Relaxed structures: GeSiCSn

In GeSiCSn, every Ge atom was replaced by Ta or Pb. Each began in the structure of GeSiCSn, and the atoms and the lattice relaxed within its symmetry.

GeSiCSn (P3m1), unstable to distortion according to a learned potential, relaxed in r2SCAN (VASP):
{"group": "P3m1", "cell": {"a": 3.702, "c": 18.732}, "sites": [["C", "1a", 0, 0, 0.1558], ["C", "1c", "2/3", "1/3", 0.692], ["C", "1c", "2/3", "1/3", 0.9987], ["Ge", "1a", 0, 0, 0.5145], ["Ge", "1a", 0, 0, 0.8436], ["Ge", "1c", "2/3", "1/3", 0.3063], ["Si", "1a", 0, 0, 0.2571], ["Si", "1a", 0, 0, 0.971], ["Si", "1c", "2/3", "1/3", 0.7943], ["Sn", "1a", 0, 0, 0.6549], ["Sn", "1c", "2/3", "1/3", 0.1168], ["Sn", "1c", "2/3", "1/3", 0.4451]]}

GeSiCSn (P3m1), unstable to distortion according to a learned potential, relaxed in PBEsol (VASP):
{"group": "P3m1", "cell": {"a": 3.675, "c": 18.799}, "sites": [["C", "1a", 0, 0, 0.1544], ["C", "1c", "2/3", "1/3", 0.6929], ["C", "1c", "2/3", "1/3", 0.9985], ["Ge", "1a", 0, 0, 0.5161], ["Ge", "1a", 0, 0, 0.8453], ["Ge", "1c", "2/3", "1/3", 0.305], ["Si", "1a", 0, 0, 0.2552], ["Si", "1a", 0, 0, 0.9722], ["Si", "1c", "2/3", "1/3", 0.7948], ["Sn", "1a", 0, 0, 0.6568], ["Sn", "1c", "2/3", "1/3", 0.1159], ["Sn", "1c", "2/3", "1/3", 0.4429]]}

GeSiCSn (P3m1), unstable to distortion according to a learned potential, relaxed in rev-vdW-DF2 (CP2K):
{"group": "P3m1", "cell": {"a": 3.743, "c": 19.053}, "sites": [["C", "1a", 0, 0, 0.1558], ["C", "1c", "2/3", "1/3", 0.6942], ["C", "1c", "2/3", "1/3", 0.9984], ["Ge", "1a", 0, 0, 0.5146], ["Ge", "1a", 0, 0, 0.8443], ["Ge", "1c", "2/3", "1/3", 0.3045], ["Si", "1a", 0, 0, 0.2558], ["Si", "1a", 0, 0, 0.9712], ["Si", "1c", "2/3", "1/3", 0.7952], ["Sn", "1a", 0, 0, 0.6561], ["Sn", "1c", "2/3", "1/3", 0.116], ["Sn", "1c", "2/3", "1/3", 0.4438]]}

TaSiCSn (P3m1), unstable to distortion according to a learned potential, relaxed in r2SCAN (VASP):
{"group": "P3m1", "cell": {"a": 3.196, "c": 22.998}, "sites": [["C", "1a", 0, 0, 0.1473], ["C", "1c", "2/3", "1/3", 0.0096], ["C", "1c", "2/3", "1/3", 0.7038], ["Si", "1a", 0, 0, 0.2254], ["Si", "1a", 0, 0, 0.982], ["Si", "1c", "2/3", "1/3", 0.7804], ["Sn", "1a", 0, 0, 0.6574], ["Sn", "1c", "2/3", "1/3", 0.105], ["Sn", "1c", "2/3", "1/3", 0.4313], ["Ta", "1a", 0, 0, 0.5347], ["Ta", "1a", 0, 0, 0.8654], ["Ta", "1c", "2/3", "1/3", 0.3077]]}

TaSiCSn (P3m1), unstable to distortion according to a learned potential, relaxed in PBEsol (VASP):
{"group": "P3m1", "cell": {"a": 3.168, "c": 22.985}, "sites": [["C", "1a", 0, 0, 0.1476], ["C", "1c", "2/3", "1/3", 0.0095], ["C", "1c", "2/3", "1/3", 0.7038], ["Si", "1a", 0, 0, 0.2258], ["Si", "1a", 0, 0, 0.9818], ["Si", "1c", "2/3", "1/3", 0.7809], ["Sn", "1a", 0, 0, 0.6564], ["Sn", "1c", "2/3", "1/3", 0.1045], ["Sn", "1c", "2/3", "1/3", 0.4312], ["Ta", "1a", 0, 0, 0.5345], ["Ta", "1a", 0, 0, 0.8657], ["Ta", "1c", "2/3", "1/3", 0.3082]]}

TaSiCSn (P3m1), unstable to distortion according to a learned potential, relaxed in rev-vdW-DF2 (CP2K):
{"group": "P3m1", "cell": {"a": 3.22, "c": 23.158}, "sites": [["C", "1a", 0, 0, 0.1472], ["C", "1c", "2/3", "1/3", 0.0086], ["C", "1c", "2/3", "1/3", 0.7051], ["Si", "1a", 0, 0, 0.2253], ["Si", "1a", 0, 0, 0.9813], ["Si", "1c", "2/3", "1/3", 0.7817], ["Sn", "1a", 0, 0, 0.658], ["Sn", "1c", "2/3", "1/3", 0.105], ["Sn", "1c", "2/3", "1/3", 0.4306], ["Ta", "1a", 0, 0, 0.5352], ["Ta", "1a", 0, 0, 0.8655], ["Ta", "1c", "2/3", "1/3", 0.3065]]}

PbSiCSn (P3m1), unstable to distortion according to a learned potential, relaxed in r2SCAN (VASP):
{"group": "P3m1", "cell": {"a": 3.347, "c": 26.746}, "sites": [["C", "1a", 0, 0, 0.1367], ["C", "1c", "2/3", "1/3", 0.0205], ["C", "1c", "2/3", "1/3", 0.6952], ["Pb", "1a", 0, 0, 0.5431], ["Pb", "1a", 0, 0, 0.894], ["Pb", "1c", "2/3", "1/3", 0.3055], ["Si", "1a", 0, 0, 0.2047], ["Si", "1a", 0, 0, 0.9986], ["Si", "1c", "2/3", "1/3", 0.762], ["Sn", "1a", 0, 0, 0.6599], ["Sn", "1c", "2/3", "1/3", 0.1033], ["Sn", "1c", "2/3", "1/3", 0.4264]]}

PbSiCSn (P3m1), unstable to distortion according to a learned potential, relaxed in PBEsol (VASP):
{"group": "P3m1", "cell": {"a": 3.324, "c": 26.166}, "sites": [["C", "1a", 0, 0, 0.1368], ["C", "1c", "2/3", "1/3", 0.0179], ["C", "1c", "2/3", "1/3", 0.6977], ["Pb", "1a", 0, 0, 0.5423], ["Pb", "1a", 0, 0, 0.8888], ["Pb", "1c", "2/3", "1/3", 0.3056], ["Si", "1a", 0, 0, 0.2065], ["Si", "1a", 0, 0, 0.9958], ["Si", "1c", "2/3", "1/3", 0.7663], ["Sn", "1a", 0, 0, 0.6616], ["Sn", "1c", "2/3", "1/3", 0.1024], ["Sn", "1c", "2/3", "1/3", 0.4282]]}

PbSiCSn (P3m1), unstable to distortion according to a learned potential, relaxed in rev-vdW-DF2 (CP2K):
{"group": "P3m1", "cell": {"a": 3.405, "c": 26.957}, "sites": [["C", "1a", 0, 0, 0.1356], ["C", "1c", "2/3", "1/3", 0.0187], ["C", "1c", "2/3", "1/3", 0.6984], ["Pb", "1a", 0, 0, 0.5441], ["Pb", "1a", 0, 0, 0.8917], ["Pb", "1c", "2/3", "1/3", 0.3041], ["Si", "1a", 0, 0, 0.2036], ["Si", "1a", 0, 0, 0.9968], ["Si", "1c", "2/3", "1/3", 0.765], ["Sn", "1a", 0, 0, 0.6629], ["Sn", "1c", "2/3", "1/3", 0.1023], ["Sn", "1c", "2/3", "1/3", 0.4268]]}

PbSiCSn (P3m1), held on the lattice of GeSiCSn, relaxed in r2SCAN (VASP):
{"group": "P3m1", "cell": {"a": 3.702, "c": 18.733}, "sites": [["C", "1a", 0, 0, 0.1402], ["C", "1c", "2/3", "1/3", 0.6918], ["C", "1c", "2/3", "1/3", 0.9995], ["Pb", "1a", 0, 0, 0.5274], ["Pb", "1a", 0, 0, 0.8557], ["Pb", "1c", "2/3", "1/3", 0.3005], ["Si", "1a", 0, 0, 0.2365], ["Si", "1a", 0, 0, 0.9864], ["Si", "1c", "2/3", "1/3", 0.7897], ["Sn", "1a", 0, 0, 0.6707], ["Sn", "1c", "2/3", "1/3", 0.112], ["Sn", "1c", "2/3", "1/3", 0.4395]]}

PbSiCSn (P3m1), held on the lattice of GeSiCSn, relaxed in PBEsol (VASP):
{"group": "P3m1", "cell": {"a": 3.675, "c": 18.799}, "sites": [["C", "1a", 0, 0, 0.1363], ["C", "1c", "2/3", "1/3", 0.6927], ["C", "1c", "2/3", "1/3", 0.9994], ["Pb", "1a", 0, 0, 0.5289], ["Pb", "1a", 0, 0, 0.8593], ["Pb", "1c", "2/3", "1/3", 0.2989], ["Si", "1a", 0, 0, 0.2329], ["Si", "1a", 0, 0, 0.9905], ["Si", "1c", "2/3", "1/3", 0.79], ["Sn", "1a", 0, 0, 0.6716], ["Sn", "1c", "2/3", "1/3", 0.1117], ["Sn", "1c", "2/3", "1/3", 0.4378]]}

PbSiCSn (P3m1), held on the lattice of GeSiCSn, relaxed in rev-vdW-DF2 (CP2K):
{"group": "P3m1", "cell": {"a": 3.742, "c": 19.065}, "sites": [["C", "1a", 0, 0, 0.1405], ["C", "1c", "2/3", "1/3", 0.0001], ["C", "1c", "2/3", "1/3", 0.6935], ["Pb", "1a", 0, 0, 0.5268], ["Pb", "1a", 0, 0, 0.8568], ["Pb", "1c", "2/3", "1/3", 0.2999], ["Si", "1a", 0, 0, 0.2357], ["Si", "1a", 0, 0, 0.9879], ["Si", "1c", "2/3", "1/3", 0.7896], ["Sn", "1a", 0, 0, 0.669], ["Sn", "1c", "2/3", "1/3", 0.1118], ["Sn", "1c", "2/3", "1/3", 0.4385]]}
